Relaxed structures: Pb2ScNbO6

In Pb2ScNbO6, every Pb atom was replaced by Mg, Ca or Ba. Each began in the structure of Pb2ScNbO6, and the atoms and the lattice relaxed within its symmetry.

Ca2ScNbO6 (P4/mmm), held on the lattice of Pb2ScNbO6, relaxed in r2SCAN (VASP):
{"group": "P4/mmm", "cell": {"a": 4.063, "c": 8.171}, "sites": [["Ca", "2h", 0.5, 0.5, 0.2895], ["Nb", "1a", 0, 0, 0], ["O", "2e", 0, 0.5, 0.5], ["O", "2f", 0, 0.5, 0], ["O", "2g", 0, 0, 0.2386], ["Sc", "1b", 0, 0, 0.5]]}

Ca2ScNbO6 (P4/mmm), held on the lattice of Pb2ScNbO6, relaxed in PBEsol (VASP):
{"group": "P4/mmm", "cell": {"a": 4.042, "c": 8.133}, "sites": [["Ca", "2h", 0.5, 0.5, 0.2906], ["Nb", "1a", 0, 0, 0], ["O", "2e", 0, 0.5, 0.5], ["O", "2f", 0, 0.5, 0], ["O", "2g", 0, 0, 0.2396], ["Sc", "1b", 0, 0, 0.5]]}
